Computed properties of La4Sn3 (I-43d)

This crystal was derived from La4Pb3 (I-43d) by replacing Pb by Sn.

VASP relaxed the cell in PBEsol, with PBE PAW potentials (Sn_d, La), a 450 eV cutoff, Gaussian smearing of 0.1 eV. That geometry also served for SCAN (VASP). A copy was also relaxed with the machine-learned potential MACE-MPA-0.

Computing times, on virtual CPUs of a shared Intel Xeon server
Method | k-points | One run
PBEsol (VASP) | 5×5×5 | 3.1 min on 8 CPUs
SCAN (VASP) | 5×5×5 | 12 min on 4 CPUs
MACE-MPA-0 | n/a | under 1 s on 1 CPU
One run is the wall time to compute the 14-atom cell from scratch, at fixed geometry with those k-points, plus any analysis of its bands, orbitals and charges, which differs between methods.

The density of states is a broadened average over interpolated bands, and can be 20% or more from the value at the Fermi level itself.

Property | PBEsol | MACE-MPA-0 | SCAN
Formation energy (eV/atom) | −0.793 | −0.790 | n/a
Volume per atom (Å³) | 32.27 | 33.53 | n/a
Bulk modulus (GPa) | n/a | 37 | n/a
Density of states within 0.4 eV of E_F (states/eV per atom) | 0.70 | n/a | 0.56

It has no band gap in PBEsol, and the states at the Fermi level are mainly La d and Sn p. LDA in the program GPAW has no result, as it didn't converge within the allowed steps.

At 0 K, MACE-MPA-0 finds no imaginary vibration at the zone centre.

The crystal is cubic (I-43d). Its primitive cell in POSCAR format:
La4Sn3
1.0
-4.8338 4.8338 4.8338
4.8338 -4.8338 4.8338
4.8338 4.8338 -4.8338
La Sn
8 6
Direct
0.1428 0.5 0
0.6428 0.5 0
0.5 0 0.6428
0.3572 0.3572 0.3572
0.5 0 0.1428
0 0.6428 0.5
0.8572 0.8572 0.8572
0 0.1428 0.5
0.375 0.625 0.75
0.875 0.25 0.125
0.625 0.75 0.375
0.125 0.875 0.25
0.25 0.125 0.875
0.75 0.375 0.625